Relaxed structures: Y3Hf3CoHg2

A uniaxial stress strained Y3Hf3CoHg2 along [010]. Positive strain is tensile. Indices refer to the conventional cell of the ordered crystal (Amm2). The atoms and the rest of the lattice relaxed, so that the only stress is the imposed one.

Y3Hf3CoHg2 (Amm2), -0.8% uniaxial strain along [010], relaxed in PBEsol:
{"group": "Amm2", "cell": {"a": 3.482, "b": 14.122, "c": 8.27}, "sites": [["Co", "2b", 0.5, 0, 0.0147], ["Hf", "2b", 0.5, 0, 0.371], ["Hf", "4d", 0, 0.1097, 0.1232], ["Hg", "4d", 0, 0.1586, 0.5036], ["Y", "2a", 0, 0, 0.755], ["Y", "4e", 0.5, 0.2113, 0.8028]]}

Y3Hf3CoHg2 (Amm2), -1.6% uniaxial strain along [010], relaxed in PBEsol:
{"group": "Amm2", "cell": {"a": 3.492, "b": 14.008, "c": 8.296}, "sites": [["Co", "2b", 0.5, 0, 0.0138], ["Hf", "2b", 0.5, 0, 0.3701], ["Hf", "4d", 0, 0.11, 0.123], ["Hg", "4d", 0, 0.1588, 0.5045], ["Y", "2a", 0, 0, 0.7551], ["Y", "4e", 0.5, 0.2115, 0.8031]]}

Y3Hf3CoHg2 (Amm2), -2.4% uniaxial strain along [010], relaxed in PBEsol:
{"group": "Amm2", "cell": {"a": 3.502, "b": 13.894, "c": 8.324}, "sites": [["Co", "2b", 0.5, 0, 0.0128], ["Hf", "2b", 0.5, 0, 0.369], ["Hf", "4d", 0, 0.1102, 0.1226], ["Hg", "4d", 0, 0.1591, 0.5055], ["Y", "2a", 0, 0, 0.7552], ["Y", "4e", 0.5, 0.2118, 0.8034]]}

Y3Hf3CoHg2 (Amm2), -2.4% uniaxial strain along [010], other dimensions held, relaxed in PBEsol:
{"group": "Amm2", "cell": {"a": 3.473, "b": 13.894, "c": 8.246}, "sites": [["Co", "2b", 0.5, 0, 0.0137], ["Hf", "2b", 0.5, 0, 0.3713], ["Hf", "4d", 0, 0.1111, 0.1235], ["Hg", "4d", 0, 0.1596, 0.5038], ["Y", "2a", 0, 0, 0.7546], ["Y", "4e", 0.5, 0.2102, 0.8029]]}
